BePbS2 (C2/m)

This crystal was derived from MgPbS2 (C2/m; itself made from PbS by substitution) by replacing Mg by Be.

We optimised the atoms and lattice with plane-wave PBEsol in our DFT code, keeping the symmetry. We then ran G0W0@r2SCAN (VASP) on the result. For comparison we relaxed it with the machine-learned potential PET-OMAD-S and r2SCAN (VASP).

Computing times, on virtual CPUs of a shared AMD EPYC server
Method | k-points | One run
PBEsol (our DFT code) | 7×3×7 | 47 s on 1 CPU
r2SCAN (VASP) | 7×3×7 | not given
HSE06 (our DFT code) | 4×2×4 | 67 s on 1 CPU
r2SCANh (our DFT code) | 4×2×4 | 83 s on 2 CPUs
G0W0@r2SCAN (VASP) | 4×2×4 | not given
PET-OMAD-S | n/a | under 1 s on 1 CPU
One run is the wall time to compute the 12-atom cell from scratch, at fixed geometry with those k-points, plus any analysis of its bands, orbitals and charges, which differs between methods.

A machine-learned potential finds that this structure, once disturbed, distorts and gains at least 110 meV per atom. The G0W0@r2SCAN k-mesh misses a band edge, which was reached by a step of 0.08 eV along the PBEsol bands. Spin-orbit coupling is left out of the properties listed below, though the crystal holds Pb. The formation energy's elemental references include the S8 molecule. A review of the runs doubts the band gap and volume per atom from r2SCAN (VASP), as this method may have relaxed the cell to another structure than the given one.

Monoclinic, C2/m (No. 12), with a = 17.429 Å, b = 3.597 Å, c = 8.177 Å, β = 106.5°
Be 4i (0.6284, 0, 0.296), 2c (0, 0, 1/2)
S 4i (0.1676, 0, 0.209), 4i (0.5103, 0, 0.292), 4i (0.1296, 0, 0.578)
Pb 2a (0, 0, 0), 4i (0.3273, 0, 0.178)

Property | Method and value
Band gap (eV) | PBEsol gives 0.21, G0W0@r2SCAN gives 0.73, r2SCAN gives 1.16
Formation energy (eV/atom) | PBEsol gives −0.504, PET-OMAD-S gives −0.514, r2SCAN gives −0.613
Volume per atom (Å³) | PBEsol gives 20.48, PET-OMAD-S gives 20.55, r2SCAN gives 22.94
Harmonic-mean electron mass (m_e) | r2SCAN gives 0.432
Harmonic-mean hole mass (m_e) | r2SCAN gives 0.51
Highest TO phonon at Γ (cm⁻¹) | PBEsol gives 599, PET-OMAD-S gives 595

MS1 in the program VASP has no result, as it relaxes the crystal to another structure.

At 0 K, PBEsol finds it unstable, with imaginary vibration at the zone centre (down to 250i cm⁻¹).